Relaxed structures: HfTe5

In HfTe5, one Hf atom in 6 was replaced by Ta, W or Bi. All runs used one cell of 36 atoms, in which the atoms and the lattice relaxed.

HfTe5 (Cmcm), relaxed in vdW-DF3-opt1 (Quantum ESPRESSO):
{"group": "Cmcm", "cell": {"a": 3.975, "b": 14.476, "c": 13.583}, "sites": [["Hf", "4c", 0, 0.1829, 0.25], ["Te", "4c", 0, 0.1638, 0.75], ["Te", "8f", 0, 0.2908, 0.0662], ["Te", "8f", 0, 0.4301, 0.6472]]}

Ta substituting for Hf in HfTe5 (Cmcm), 1 in 6, relaxed in r2SCAN+rVV10 (our DFT code):
{"group": "Amm2", "cell": {"a": 13.755, "b": 11.854, "c": 14.648}, "sites": [["Hf", "2a", 0, 0, 0.5186], ["Hf", "4d", 0, 0.1664, 0.0196], ["Hf", "4e", 0.5, 0.1666, 0.647], ["Ta", "2b", 0.5, 0, 0.1452], ["Te", "2a", 0, 0, 0.1708], ["Te", "2b", 0.5, 0, 0.4961], ["Te", "4c", 0.1005, 0, 0.905], ["Te", "4c", 0.1825, 0, 0.6248], ["Te", "4c", 0.3191, 0, 0.045], ["Te", "4c", 0.3992, 0, 0.762], ["Te", "4d", 0, 0.1664, 0.6702], ["Te", "4e", 0.5, 0.1632, 0.9986], ["Te", "8f", 0.1006, 0.1672, 0.4051], ["Te", "8f", 0.1829, 0.1675, 0.1262], ["Te", "8f", 0.3164, 0.1666, 0.5423], ["Te", "8f", 0.3996, 0.1613, 0.2576]]}

Ta substituting for Hf in HfTe5 (Cmcm), 1 in 6, relaxed in rVV10 (our DFT code):
{"group": "Amm2", "cell": {"a": 13.959, "b": 12.038, "c": 14.64}, "sites": [["Hf", "2a", 0, 0, 0.5183], ["Hf", "4d", 0, 0.1664, 0.0192], ["Hf", "4e", 0.5, 0.1667, 0.6474], ["Ta", "2b", 0.5, 0, 0.1456], ["Te", "2a", 0, 0, 0.173], ["Te", "2b", 0.5, 0, 0.4938], ["Te", "4c", 0.1013, 0, 0.904], ["Te", "4c", 0.1829, 0, 0.6265], ["Te", "4c", 0.3186, 0, 0.0433], ["Te", "4c", 0.3982, 0, 0.7628], ["Te", "4d", 0, 0.1664, 0.6724], ["Te", "4e", 0.5, 0.1633, 0.9963], ["Te", "8f", 0.1014, 0.1671, 0.4042], ["Te", "8f", 0.1828, 0.1675, 0.1281], ["Te", "8f", 0.3165, 0.1666, 0.5403], ["Te", "8f", 0.3987, 0.1613, 0.2588]]}

W substituting for Hf in HfTe5 (Cmcm), 1 in 6, spin-polarized, relaxed in r2SCAN+rVV10 (our DFT code):
{"group": "Amm2", "cell": {"a": 13.77, "b": 11.813, "c": 14.666}, "sites": [["Hf", "2a", 0, 0, 0.5199], ["Hf", "4d", 0, 0.166, 0.0206], ["Hf", "4e", 0.5, 0.1658, 0.6458], ["Te", "2a", 0, 0, 0.1717], ["Te", "2b", 0.5, 0, 0.4954], ["Te", "4c", 0.1004, 0, 0.9055], ["Te", "4c", 0.183, 0, 0.6253], ["Te", "4c", 0.3208, 0, 0.0448], ["Te", "4c", 0.3992, 0, 0.7621], ["Te", "4d", 0, 0.167, 0.671], ["Te", "4e", 0.5, 0.1627, 0.9992], ["Te", "8f", 0.1005, 0.1672, 0.4063], ["Te", "8f", 0.1831, 0.1669, 0.1273], ["Te", "8f", 0.3161, 0.1656, 0.5419], ["Te", "8f", 0.4009, 0.1585, 0.2552], ["W", "2b", 0.5, 0, 0.1413]]}

W substituting for Hf in HfTe5 (Cmcm), 1 in 6, spin-polarized, relaxed in rVV10 (our DFT code):
{"group": "Amm2", "cell": {"a": 13.959, "b": 12.012, "c": 14.644}, "sites": [["Hf", "2a", 0, 0, 0.5188], ["Hf", "4d", 0, 0.1661, 0.0197], ["Hf", "4e", 0.5, 0.1665, 0.6467], ["Te", "2a", 0, 0, 0.1736], ["Te", "2b", 0.5, 0, 0.4936], ["Te", "4c", 0.1014, 0, 0.9042], ["Te", "4c", 0.1831, 0, 0.6267], ["Te", "4c", 0.3204, 0, 0.0435], ["Te", "4c", 0.3983, 0, 0.7631], ["Te", "4d", 0, 0.1668, 0.6729], ["Te", "4e", 0.5, 0.1629, 0.9971], ["Te", "8f", 0.1015, 0.1672, 0.4049], ["Te", "8f", 0.1831, 0.1675, 0.129], ["Te", "8f", 0.3163, 0.166, 0.54], ["Te", "8f", 0.4, 0.1584, 0.2572], ["W", "2b", 0.5, 0, 0.1418]]}

Bi substituting for Hf in HfTe5 (Cmcm), 1 in 6, relaxed in r2SCAN+rVV10 (our DFT code):
{"group": "Amm2", "cell": {"a": 13.738, "b": 12.081, "c": 14.931}, "sites": [["Bi", "2b", 0.5, 0, 0.1562], ["Hf", "2a", 0, 0, 0.5156], ["Hf", "4d", 0, 0.1661, 0.0126], ["Hf", "4e", 0.5, 0.165, 0.6497], ["Te", "2a", 0, 0, 0.1609], ["Te", "2b", 0.5, 0, 0.5024], ["Te", "4c", 0.1023, 0, 0.9035], ["Te", "4c", 0.1845, 0, 0.62], ["Te", "4c", 0.3043, 0, 0.0352], ["Te", "4c", 0.4002, 0, 0.7634], ["Te", "4d", 0, 0.1679, 0.6618], ["Te", "4e", 0.5, 0.1722, 0.0026], ["Te", "8f", 0.1002, 0.1658, 0.403], ["Te", "8f", 0.1826, 0.1656, 0.1188], ["Te", "8f", 0.3163, 0.1662, 0.5455], ["Te", "8f", 0.3997, 0.1869, 0.2745]]}

Bi substituting for Hf in HfTe5 (Cmcm), 1 in 6, relaxed in rVV10 (our DFT code):
{"group": "Amm2", "cell": {"a": 13.909, "b": 12.277, "c": 14.909}, "sites": [["Bi", "2b", 0.5, 0, 0.1594], ["Hf", "2a", 0, 0, 0.5151], ["Hf", "4d", 0, 0.1657, 0.0121], ["Hf", "4e", 0.5, 0.1645, 0.6492], ["Te", "2a", 0, 0, 0.1635], ["Te", "2b", 0.5, 0, 0.4991], ["Te", "4c", 0.1036, 0, 0.902], ["Te", "4c", 0.1842, 0, 0.6221], ["Te", "4c", 0.3053, 0, 0.0328], ["Te", "4c", 0.3992, 0, 0.7642], ["Te", "4d", 0, 0.1682, 0.6642], ["Te", "4e", 0.5, 0.172, 0.0005], ["Te", "8f", 0.1012, 0.166, 0.4019], ["Te", "8f", 0.183, 0.1652, 0.1209], ["Te", "8f", 0.3159, 0.1661, 0.5434], ["Te", "8f", 0.3985, 0.1887, 0.276]]}

Bi substituting for Hf in HfTe5 (Cmcm), 1 in 6, relaxed in vdW-DF3-opt1 (Quantum ESPRESSO):
{"group": "Amm2", "cell": {"a": 13.623, "b": 12.017, "c": 14.67}, "sites": [["Bi", "2b", 0.5, 0, 0.1596], ["Hf", "2a", 0, 0, 0.5162], ["Hf", "4d", 0, 0.1656, 0.0138], ["Hf", "4e", 0.5, 0.1644, 0.647], ["Te", "2a", 0, 0, 0.1652], ["Te", "2b", 0.5, 0, 0.497], ["Te", "4c", 0.1046, 0, 0.9043], ["Te", "4c", 0.1839, 0, 0.6227], ["Te", "4c", 0.3069, 0, 0.0327], ["Te", "4c", 0.3984, 0, 0.7619], ["Te", "4d", 0, 0.1679, 0.6656], ["Te", "4e", 0.5, 0.1709, 0.9987], ["Te", "8f", 0.102, 0.1661, 0.4038], ["Te", "8f", 0.1834, 0.1653, 0.1216], ["Te", "8f", 0.3155, 0.1662, 0.5425], ["Te", "8f", 0.3978, 0.1892, 0.2742]]}
